Relaxed structures: Ca2ZnNSb

In Ca2ZnNSb, a fraction x of the Sb atoms was replaced by Bi. Every composition used one cell of 10 atoms with 2 of these sites, and the atoms and the lattice relaxed.

Ca2ZnNSb (P4/mmm), relaxed in PBEsol (VASP):
{"group": "P4/mmm", "cell": {"a": 4.947, "c": 4.0}, "sites": [["Ca", "2e", 0, 0.5, 0.5], ["N", "1b", 0, 0, 0.5], ["Sb", "1c", 0.5, 0.5, 0], ["Zn", "1a", 0, 0, 0]]}

Ca2ZnNSb (P4/mmm), relaxed in TM (VASP):
{"group": "P4/mmm", "cell": {"a": 4.956, "c": 4.032}, "sites": [["Ca", "2e", 0, 0.5, 0.5], ["N", "1b", 0, 0, 0.5], ["Sb", "1c", 0.5, 0.5, 0], ["Zn", "1a", 0, 0, 0]]}

Ca4Zn2N2BiSb (I4/mmm), relaxed in TM (VASP):
{"group": "I4/mmm", "cell": {"a": 7.029, "c": 8.12}, "sites": [["Bi", "2a", 0, 0, 0], ["Ca", "8f", 0.25, 0.25, 0.25], ["N", "4d", 0, 0.5, 0.25], ["Sb", "2b", 0, 0, 0.5], ["Zn", "4c", 0, 0.5, 0]]}

Ca2ZnNBi (P4/mmm), relaxed in PBEsol (VASP):
{"group": "P4/mmm", "cell": {"a": 4.982, "c": 4.053}, "sites": [["Bi", "1c", 0.5, 0.5, 0], ["Ca", "2e", 0, 0.5, 0.5], ["N", "1b", 0, 0, 0.5], ["Zn", "1a", 0, 0, 0]]}

Ca2ZnNBi (P4/mmm), relaxed in r2SCAN (VASP):
{"group": "P4/mmm", "cell": {"a": 5.037, "c": 4.078}, "sites": [["Bi", "1c", 0.5, 0.5, 0], ["Ca", "2e", 0, 0.5, 0.5], ["N", "1b", 0, 0, 0.5], ["Zn", "1a", 0, 0, 0]]}

Ca2ZnNBi (P4/mmm), relaxed in TM (VASP):
{"group": "P4/mmm", "cell": {"a": 4.985, "c": 4.089}, "sites": [["Bi", "1c", 0.5, 0.5, 0], ["Ca", "2e", 0, 0.5, 0.5], ["N", "1b", 0, 0, 0.5], ["Zn", "1a", 0, 0, 0]]}
